Relaxed structures: In2Ga2P3Sb

In In2Ga2P3Sb, every Sb atom was replaced by As or Bi. Each began in the structure of In2Ga2P3Sb, and the atoms and the lattice relaxed within its symmetry.

In2Ga2P3Sb (Cmm2), relaxed in r2SCAN:
{"group": "Cmm2", "cell": {"a": 8.209, "b": 8.275, "c": 5.884}, "sites": [["Ga", "4e", 0, 0.2627, 0.9893], ["In", "4d", 0.2385, 0.5, 0.5131], ["P", "2b", 0, 0.5, 0.2271], ["P", "4c", 0.25, 0.25, 0.7693], ["Sb", "2a", 0, 0, 0.2294]]}

In2Ga2P3Sb (Cmm2), relaxed in r2SCAN+rVV10:
{"group": "Cmm2", "cell": {"a": 8.177, "b": 8.245, "c": 5.864}, "sites": [["Ga", "4e", 0, 0.2627, 0.9892], ["In", "4d", 0.2383, 0.5, 0.5132], ["P", "2b", 0, 0.5, 0.2268], ["P", "4c", 0.25, 0.25, 0.7694], ["Sb", "2a", 0, 0, 0.2294]]}

In2Ga2P3As (Cmm2), relaxed in r2SCAN:
{"group": "Cmm2", "cell": {"a": 8.064, "b": 8.09, "c": 5.769}, "sites": [["As", "2a", 0, 0, 0.2287], ["Ga", "4e", 0, 0.2546, 0.9963], ["In", "4d", 0.2464, 0.5, 0.5043], ["P", "2b", 0, 0.5, 0.2286], ["P", "4c", 0.25, 0.25, 0.7707]]}

In2Ga2P3As (Cmm2), relaxed in r2SCAN+rVV10:
{"group": "Cmm2", "cell": {"a": 8.035, "b": 8.062, "c": 5.75}, "sites": [["As", "2a", 0, 0, 0.2285], ["Ga", "4e", 0, 0.2546, 0.9963], ["In", "4d", 0.2464, 0.5, 0.5043], ["P", "2b", 0, 0.5, 0.2285], ["P", "4c", 0.25, 0.25, 0.7708]]}

In2Ga2P3Bi (Cmm2), relaxed in PBEsol:
{"group": "Cmm2", "cell": {"a": 8.215, "b": 8.339, "c": 5.911}, "sites": [["Bi", "2a", 0, 0, 0.2253], ["Ga", "4e", 0, 0.268, 0.9865], ["In", "4d", 0.2371, 0.5, 0.5175], ["P", "2b", 0, 0.5, 0.229], ["P", "4c", 0.25, 0.25, 0.7688]]}

In2Ga2P3Bi (Cmm2), relaxed in r2SCAN+rVV10:
{"group": "Cmm2", "cell": {"a": 8.213, "b": 8.331, "c": 5.917}, "sites": [["Bi", "2a", 0, 0, 0.2265], ["Ga", "4e", 0, 0.2673, 0.9867], ["In", "4d", 0.2366, 0.5, 0.5172], ["P", "2b", 0, 0.5, 0.2277], ["P", "4c", 0.25, 0.25, 0.7691]]}

In2Ga2P3As (Cmm2), held on the lattice of In2Ga2P3Sb, relaxed in r2SCAN:
{"group": "Cmm2", "cell": {"a": 8.208, "b": 8.276, "c": 5.885}, "sites": [["As", "2a", 0, 0, 0.2292], ["Ga", "4e", 0, 0.2546, 0.9967], ["In", "4d", 0.2467, 0.5, 0.5046], ["P", "2b", 0, 0.5, 0.2292], ["P", "4c", 0.25, 0.25, 0.7696]]}

In2Ga2P3As (Cmm2), held on the lattice of In2Ga2P3Sb, relaxed in PBEsol:
{"group": "Cmm2", "cell": {"a": 8.175, "b": 8.247, "c": 5.857}, "sites": [["As", "2a", 0, 0, 0.229], ["Ga", "4e", 0, 0.2548, 0.9965], ["In", "4d", 0.2466, 0.5, 0.5048], ["P", "2b", 0, 0.5, 0.2296], ["P", "4c", 0.25, 0.25, 0.7693]]}

In2Ga2P3As (Cmm2), held on the lattice of In2Ga2P3Sb, relaxed in r2SCAN+rVV10:
{"group": "Cmm2", "cell": {"a": 8.176, "b": 8.244, "c": 5.865}, "sites": [["As", "2a", 0, 0, 0.2289], ["Ga", "4e", 0, 0.2546, 0.9967], ["In", "4d", 0.2467, 0.5, 0.5046], ["P", "2b", 0, 0.5, 0.2291], ["P", "4c", 0.25, 0.25, 0.7697]]}
